Relaxed structures: W2SSe3

In a sheet of W2SSe3, every W atom was replaced by Mo, Sn or Re. Each began in the structure of W2SSe3, and the atoms and the in-plane lattice relaxed within its symmetry.

A sheet of W2SSe3, relaxed in r2SCAN (VASP):
6
Lattice="3.2743 0 0 0 5.6669 0 0 0 16.4164" pbc="T T F"
Se 0.819 5.141 6.522
S 2.456 2.311 6.689
W 2.456 0.439 8.196
W 0.819 3.235 8.199
Se 2.456 2.311 9.893
Se 0.819 5.141 9.857
